Relaxed structures: Zr2Pt2GeSi

Films of Zr2Pt2GeSi with (11-20) faces were cut to different thicknesses. Each has the bulk's composition, and bare surfaces. Indices refer to the conventional cell of the ordered crystal (R3m). On the cubic axes of the simpler crystal in which Si and Ge aren't told apart, (11-20) is of the type {110}. The in-plane lattice was held at the bulk's, and all atoms relaxed.

The (11-20) surface of Zr2Pt2GeSi (R3m), 4.4 Å film, relaxed in PBE (Quantum ESPRESSO):
12
Lattice="7.5545 -0.0002 0 -2.5172 7.1216 0 0 0 15.1799" pbc="T T F"
Ge 3.743 5.424 6.426
Pt 3.688 2.699 6.484
Si 1.303 1.7 6.643
Zr 6.285 3.534 6.565
Pt -1.228 6.235 6.618
Zr 1.322 7.113 6.61
Si 0.044 5.261 8.537
Pt 0.03 2.675 8.561
Zr 2.58 3.553 8.569
Zr 5.027 7.094 8.614
Pt 2.429 6.26 8.696
Ge 5.002 1.863 8.753

The (11-20) surface of Zr2Pt2GeSi (R3m), 6.5 Å film, relaxed in PBE (Quantum ESPRESSO):
18
Lattice="7.5545 -0.0002 0 -2.5172 7.1216 0 0 0 17.3598" pbc="T T F"
Ge 3.789 5.345 6.401
Zr 1.326 7.073 6.437
Zr 6.261 3.589 6.496
Pt 3.738 2.649 6.607
Si 1.439 1.641 6.693
Pt -1.209 6.235 6.691
Zr 7.426 0.061 8.68
Ge 5.005 1.813 8.68
Pt -0.056 2.767 8.68
Zr 2.449 3.634 8.68
Si -0.025 5.372 8.68
Pt 2.366 6.285 8.68
Si 1.439 1.641 10.667
Pt -1.209 6.235 10.668
Pt 3.738 2.649 10.752
Zr 6.261 3.589 10.863
Zr 1.326 7.073 10.923
Ge 3.789 5.345 10.958

The (11-20) surface of Zr2Pt2GeSi (R3m), 8.7 Å film, relaxed in PBE (Quantum ESPRESSO):
24
Lattice="7.5545 -0.0002 0 -2.5172 7.1216 0 0 0 19.5396" pbc="T T F"
Zr 1.345 7.059 6.444
Zr 6.284 3.578 6.494
Ge 3.816 5.328 6.451
Pt 3.76 2.634 6.603
Si 1.454 1.631 6.715
Pt -1.196 6.236 6.693
Zr 7.476 0.049 8.704
Ge 5.001 1.8 8.671
Pt -0.039 2.736 8.662
Zr 2.456 3.61 8.666
Si -0.021 5.362 8.668
Pt 2.407 6.266 8.678
Zr 6.217 3.61 10.836
Zr 3.715 0.049 10.873
Si 1.238 1.802 10.872
Pt 3.665 2.705 10.862
Ge 3.742 5.36 10.869
Pt -1.297 6.296 10.878
Pt 0.062 2.675 12.847
Si 0.195 5.191 12.825
Pt 2.501 6.195 12.937
Zr 7.542 0.018 13.045
Ge 5.075 1.767 13.089
Zr 2.604 3.498 13.096
